Relaxed structures: In2O3

Biaxial strain was applied to In2O3 in the (100) plane. Positive strain is tensile. The atoms and the rest of the lattice relaxed, so that the only stress is the imposed one.

In2O3 (Pbcn), -0.5% biaxial strain in the (100) plane, relaxed in PBE (VASP):
{"group": "Pbcn", "cell": {"a": 8.131, "b": 5.565, "c": 5.656}, "sites": [["In", "8d", 0.115, 0.2475, 0.5283], ["O", "4c", 0, 0.0421, 0.25], ["O", "8d", 0.1509, 0.3897, 0.896]]}

In2O3 (Pbcn), -1% biaxial strain in the (100) plane, relaxed in PBE (VASP):
{"group": "Pbcn", "cell": {"a": 8.176, "b": 5.537, "c": 5.628}, "sites": [["In", "8d", 0.1155, 0.2472, 0.5285], ["O", "4c", 0, 0.0426, 0.25], ["O", "8d", 0.1512, 0.3892, 0.8963]]}

In2O3 (Pbcn), -1.5% biaxial strain in the (100) plane, relaxed in PBE (VASP):
{"group": "Pbcn", "cell": {"a": 8.225, "b": 5.509, "c": 5.6}, "sites": [["In", "8d", 0.116, 0.2469, 0.5286], ["O", "4c", 0, 0.043, 0.25], ["O", "8d", 0.1515, 0.3887, 0.8966]]}

In2O3 (Pbcn), -1.5% biaxial strain in the (100) plane, other dimensions held, relaxed in PBE (VASP):
{"group": "Pbcn", "cell": {"a": 8.086, "b": 5.509, "c": 5.6}, "sites": [["In", "8d", 0.1158, 0.2472, 0.5288], ["O", "4c", 0, 0.043, 0.25], ["O", "8d", 0.1508, 0.3893, 0.8961]]}
